Computed properties of In3Al4P2As5 (Cm)

The starting structure is that of AlAs (F-43m), with 2/7 of the As replaced by P and 3/7 of the Al replaced by In in one ordered arrangement.

We optimised the atoms and lattice with plane-wave HSE06 in our DFT code, keeping the symmetry. For comparison we relaxed it with r2SCAN (our DFT code) and the machine-learned potential MACE-MPA-0.

Computing times, on virtual CPUs of a shared AMD EPYC server
Method | k-points | One run
HSE06 (our DFT code) | 4×4×2 | 1.9 min on 2 CPUs
r2SCAN (our DFT code) | 6×6×3 | 3 min on 1 CPU
r2SCAN+D3(BJ)-ATM (our DFT code) | 6×6×3 | 1.9 min on 1 CPU
DD-RSH-CAM (our DFT code) | 4×4×2 | 1.8 min on 2 CPUs
MACE-MPA-0 | n/a | under 1 s on 1 CPU
One run is the wall time to compute the 14-atom cell from scratch, at fixed geometry with those k-points, plus any analysis of its bands, orbitals and charges, which differs between methods. One run of DD-RSH-CAM (our DFT code) leaves out the run for its permittivity. Semilocal runs correct the energies, forces and stresses of HSE06 (our DFT code) for a coarse k-mesh, and a single run's time leaves them out.

The formation energy's elemental references include orthorhombic P. The HSE06 k-mesh is coarse, which can put its gap about 0.05 eV off.

The crystal is monoclinic (Cm). Its primitive cell in extended XYZ format, in Å:
14
Lattice="0 -4.1017 0 -8.9407 2.0508 0.0023 3.7669 0 -9.3059" pbc="T T T"
Al -8.879 -2.051 -0.048
Al -3.275 -2.051 -1.286
Al -1.887 0 -7.917
Al -4.251 -2.051 -5.383
P -0.113 0 -6.353
P -8.004 -2.051 -2.245
As 2.46 -2.051 -9.117
As -2.537 -2.051 -3.625
As -4.588 0 -0.836
As -3.28 -2.051 -7.665
As -5.582 0 -5.044
In 1.346 -2.051 -6.732
In -0.964 0 -3.949
In -6.544 0 -2.596

At 0 K, PBEsol in our DFT code finds no imaginary vibration at the zone centre.

Property | Method and value
Band gap (eV) | HSE06 gives 1.93, r2SCAN gives 1.64
Formation energy (eV/atom) | HSE06 gives −0.510, r2SCAN gives −0.529, MACE-MPA-0 gives −0.382
Volume per atom (Å³) | HSE06 gives 24.37, r2SCAN gives 24.36, MACE-MPA-0 gives 24.96
Bulk modulus (GPa) | HSE06 gives 71, r2SCAN gives 71, MACE-MPA-0 gives 70

In HSE06 the gap is direct. LDA in the program GPAW disagrees on the band gap, giving 0.92 eV. PBEsol in our DFT code disagrees on the band gap, giving 1.08 eV. The tight-binding model GFN1-xTB has no result, as it failed a test of convergence.